Relaxed structures: AgNi5Te8

One point defect at a time was put into AgNi5Te8: Ni vacancy (4-fold site); Ag-on-Ni antisite (4-fold site); Ni vacancy (6-fold site). The perfect cell has 28 atoms. Its lattice was held, and the atoms relaxed.

AgNi5Te8 (I-4m2), relaxed in r2SCAN (our DFT code):
{"group": "I-4m2", "cell": {"a": 7.689, "c": 10.874}, "sites": [["Ag", "2a", 0, 0, 0], ["Ni", "2d", 0, 0.5, 0.75], ["Ni", "8i", 0, 0.249, 0.3756], ["Te", "8i", 0, 0.2327, 0.6163], ["Te", "8i", 0, 0.2812, 0.1408]]}

AgNi5Te8 (I-4m2), relaxed in PBEsol (our DFT code):
{"group": "I-4m2", "cell": {"a": 7.601, "c": 10.749}, "sites": [["Ag", "2a", 0, 0, 0], ["Ni", "2d", 0, 0.5, 0.75], ["Ni", "8i", 0, 0.2483, 0.3759], ["Te", "8i", 0, 0.2323, 0.6162], ["Te", "8i", 0, 0.2814, 0.1408]]}

AgNi5Te8 (I-4m2), relaxed in LDA (CP2K):
{"group": "I-4m2", "cell": {"a": 7.583, "c": 10.724}, "sites": [["Ag", "2a", 0, 0, 0], ["Ni", "2d", 0, 0.5, 0.75], ["Ni", "8i", 0, 0.2481, 0.376], ["Te", "8i", 0, 0.233, 0.6165], ["Te", "8i", 0, 0.2807, 0.1404]]}

A neutral Ni vacancy (4-fold site) in AgNi5Te8 (I-4m2), 28-atom cell, relaxed in r2SCAN (our DFT code):
{"group": "P-4m2", "cell": {"a": 7.689, "c": 10.874}, "sites": [["Ag", "2g", 0, 0.5, 0.2505], ["Ni", "1c", 0.5, 0.5, 0.5], ["Ni", "4j", 0, 0.2556, 0.6227], ["Ni", "4k", 0.2504, 0.5, 0.8698], ["Te", "4j", 0, 0.2175, 0.3893], ["Te", "4j", 0, 0.2792, 0.8584], ["Te", "4k", 0.2349, 0.5, 0.6297], ["Te", "4k", 0.2807, 0.5, 0.1081]]}

A neutral Ni vacancy (4-fold site) in AgNi5Te8 (I-4m2), 28-atom cell, relaxed in PBEsol (our DFT code):
{"group": "P-4m2", "cell": {"a": 7.601, "c": 10.749}, "sites": [["Ag", "2g", 0, 0.5, 0.2503], ["Ni", "1c", 0.5, 0.5, 0.5], ["Ni", "4j", 0, 0.2556, 0.624], ["Ni", "4k", 0.2496, 0.5, 0.8704], ["Te", "4j", 0, 0.2175, 0.3895], ["Te", "4j", 0, 0.276, 0.8608], ["Te", "4k", 0.2338, 0.5, 0.631], ["Te", "4k", 0.2809, 0.5, 0.108]]}

A neutral Ni vacancy (4-fold site) in AgNi5Te8 (I-4m2), 28-atom cell, relaxed in LDA (CP2K):
{"group": "P-4m2", "cell": {"a": 7.583, "c": 10.724}, "sites": [["Ag", "2g", 0, 0.5, 0.2501], ["Ni", "1c", 0.5, 0.5, 0.5], ["Ni", "4j", 0, 0.2554, 0.6243], ["Ni", "4k", 0.2491, 0.5, 0.8706], ["Te", "4j", 0, 0.2183, 0.3893], ["Te", "4j", 0, 0.2735, 0.8622], ["Te", "4k", 0.2342, 0.5, 0.6311], ["Te", "4k", 0.2804, 0.5, 0.1086]]}

A neutral Ag-on-Ni antisite (4-fold site) in AgNi5Te8 (I-4m2), 28-atom cell, relaxed in r2SCAN (our DFT code):
{"group": "P-4m2", "cell": {"a": 7.689, "c": 10.874}, "sites": [["Ag", "1a", 0, 0, 0], ["Ag", "2g", 0, 0.5, 0.2499], ["Ni", "1c", 0.5, 0.5, 0.5], ["Ni", "4j", 0, 0.2545, 0.6202], ["Ni", "4k", 0.2534, 0.5, 0.8703], ["Te", "4j", 0, 0.2176, 0.3887], ["Te", "4j", 0, 0.2843, 0.8531], ["Te", "4k", 0.2361, 0.5, 0.6275], ["Te", "4k", 0.2797, 0.5, 0.108]]}

A neutral Ag-on-Ni antisite (4-fold site) in AgNi5Te8 (I-4m2), 28-atom cell, relaxed in PBEsol (our DFT code):
{"group": "P-4m2", "cell": {"a": 7.601, "c": 10.749}, "sites": [["Ag", "1a", 0, 0, 0], ["Ag", "2g", 0, 0.5, 0.2496], ["Ni", "1c", 0.5, 0.5, 0.5], ["Ni", "4j", 0, 0.255, 0.6205], ["Ni", "4k", 0.2532, 0.5, 0.8703], ["Te", "4j", 0, 0.2175, 0.3886], ["Te", "4j", 0, 0.2838, 0.8536], ["Te", "4k", 0.2354, 0.5, 0.6283], ["Te", "4k", 0.2798, 0.5, 0.1077]]}

A neutral Ag-on-Ni antisite (4-fold site) in AgNi5Te8 (I-4m2), 28-atom cell, relaxed in LDA (CP2K):
{"group": "P-4m2", "cell": {"a": 7.583, "c": 10.724}, "sites": [["Ag", "1a", 0, 0, 0], ["Ag", "2g", 0, 0.5, 0.2496], ["Ni", "1c", 0.5, 0.5, 0.5], ["Ni", "4j", 0, 0.255, 0.6206], ["Ni", "4k", 0.253, 0.5, 0.8703], ["Te", "4j", 0, 0.2183, 0.3884], ["Te", "4j", 0, 0.2832, 0.8539], ["Te", "4k", 0.2359, 0.5, 0.6279], ["Te", "4k", 0.2793, 0.5, 0.1083]]}

A neutral Ni vacancy (6-fold site) in AgNi5Te8 (I-4m2), 28-atom cell, relaxed in r2SCAN (our DFT code):
27
Lattice="0 -5.4368 -5.4368 0 -5.4368 5.4368 -10.8737 0 0" pbc="T T T"
Ni -6.771 -4.133 -4.031
Te -9.324 -3.919 -3.885
Te -3.933 -6.937 -1.627
Te -6.931 -3.971 -1.465
Te -9.324 -1.552 -1.518
Ni -1.373 -6.753 -1.403
Ni -9.508 -4.1 -1.337
Te -1.27 -4.133 -1.304
Ni -6.771 -1.406 -1.303
Te -9.624 -6.713 -1.238
Ag -5.357 -5.523 0.086
Te -1.26 -6.657 1.22
Te -4.15 -9.571 1.266
Te -9.624 -4.199 1.276
Ni -1.373 -4.034 1.316
Te -6.799 -1.327 1.327
Ni -9.513 -6.805 1.369
Te -3.933 -3.81 1.5
Te -1.514 -1.473 1.473
Te -6.953 -7.02 1.583
Ni -2.727 -8.093 2.656
Ni -8.202 -2.77 2.77
Te -1.558 -3.858 3.858
Te -4.15 -6.703 4.134
Ni -4.091 -4.069 4.069
Te -6.698 -4.222 4.222
Ag -10.852 -5.383 5.383

A neutral Ni vacancy (6-fold site) in AgNi5Te8 (I-4m2), 28-atom cell, relaxed in PBEsol (our DFT code):
27
Lattice="0 -5.3744 -5.3744 0 -5.3744 5.3744 -10.7488 0 0" pbc="T T T"
Ni -6.674 -4.118 -3.971
Te -9.208 -3.89 -3.833
Te -3.913 -6.835 -1.648
Te -9.208 -1.541 -1.484
Ni -1.368 -6.653 -1.413
Te -6.846 -3.945 -1.43
Ni -9.398 -4.064 -1.31
Te -1.25 -4.074 -1.301
Ni -6.674 -1.403 -1.256
Te -9.525 -6.641 -1.223
Ag -5.296 -5.483 0.109
Te -1.252 -6.558 1.183
Te -4.084 -9.488 1.251
Te -9.525 -4.151 1.266
Ni -1.368 -3.961 1.278
Te -6.669 -1.341 1.341
Ni -9.409 -6.731 1.357
Te -1.554 -1.416 1.416
Te -3.913 -3.726 1.461
Te -6.867 -6.962 1.587
Ni -2.685 -7.99 2.615
Ni -8.104 -2.757 2.757
Te -1.548 -3.794 3.794
Ni -4.052 -4.018 4.018
Te -4.084 -6.625 4.114
Te -6.616 -4.19 4.19
Ag -10.731 -5.298 5.298

A neutral Ni vacancy (6-fold site) in AgNi5Te8 (I-4m2), 28-atom cell, relaxed in LDA (CP2K):
27
Lattice="0 -5.3621 -5.3621 0 -5.3621 5.3621 -10.7242 0 0" pbc="T T T"
Ni -6.66 -4.106 -3.968
Te -9.194 -3.884 -3.829
Te -3.903 -6.818 -1.626
Te -9.194 -1.534 -1.478
Ni -1.36 -6.642 -1.404
Te -6.832 -3.934 -1.428
Ni -9.38 -4.055 -1.307
Te -1.249 -4.067 -1.296
Ni -6.66 -1.394 -1.256
Te -9.497 -6.629 -1.225
Ag -5.298 -5.461 0.099
Te -4.076 -9.451 1.249
Te -1.251 -6.551 1.189
Te -9.497 -4.137 1.267
Ni -1.36 -3.958 1.28
Te -6.66 -1.334 1.334
Ni -9.389 -6.714 1.352
Te -1.538 -1.416 1.416
Te -3.903 -3.736 1.456
Te -6.851 -6.938 1.576
Ni -2.672 -7.977 2.615
Ni -8.084 -2.748 2.748
Te -1.536 -3.795 3.795
Ni -4.041 -4.011 4.011
Te -4.076 -6.611 4.089
Te -6.605 -4.171 4.171
Ag -10.705 -5.29 5.29
